Pb2ZrRuO6 (Fm-3m)

This crystal was modelled from Sr2ZrRuO6 (I4/m; itself made from SrZrO3 by substitution) by replacing Sr by Ba, then replacing Ba by Pb.

How was it computed?
The geometry is from PBEsol (GPAW, 800 eV cutoff) under symmetry constraints. Single-point runs followed with SCAN (VASP). Values from the machine-learned potential SevenNet-0 and RPBE (Quantum ESPRESSO) follow a separate relaxation.

Computing times, on virtual CPUs of a shared server
Method | k-points | One run
PBEsol (GPAW) | 8×8×8 | 3.1 min on 8 CPUs
RPBE (Quantum ESPRESSO) | 8×8×8 | not given
SCAN (VASP) | 8×8×8 | not given
SevenNet-0 | n/a | under 1 s on 1 CPU
One run is the wall time to compute the 10-atom cell from scratch, at fixed geometry with those k-points, plus any analysis of its bands, orbitals and charges, which differs between methods.

A machine-learned potential finds that this structure, once disturbed, distorts and gains at least 9 meV per atom. The density of states is a broadened average over interpolated bands, and can be 20% or more from the value at the Fermi level itself. PBEsol often misses the gap of magnetic compounds like this one. The spins were started parallel, and another order may lie lower.

Where are the atoms?
data_Pb2ZrRuO6
_symmetry_space_group_name_H-M 'Fm-3m'
_symmetry_Int_Tables_number 225
_cell_length_a 8.041
_cell_length_b 8.041
_cell_length_c 8.041
_cell_angle_alpha 90
_cell_angle_beta 90
_cell_angle_gamma 90
loop_
_atom_site_label
_atom_site_fract_x
_atom_site_fract_y
_atom_site_fract_z
O1 0 0 0.2567
Pb1 0.25 0.25 0.25
Zr1 0 0 0
Ru1 0 0 0.5

What does the calculation predict?
Property | Method and value
Formation energy (eV/atom) | PBEsol gives −1.775, SevenNet-0 gives −1.681, RPBE gives −1.570
Spin moment per atom (μB) | PBEsol gives 0.20, SCAN gives 0.00, RPBE gives 0.20
Volume per atom (Å³) | PBEsol gives 13.00, SevenNet-0 gives 13.68, RPBE gives 13.84
Density of states at E_F (states/eV per atom) | PBEsol gives 0.30, SCAN gives 0.60, RPBE gives 0.29

It has no band gap in PBEsol, and the states at the Fermi level are mainly Ru d.

What is known of its stability?
At 0 K, SevenNet-0 finds it unstable, with imaginary vibration at the zone centre (down to 162i cm⁻¹).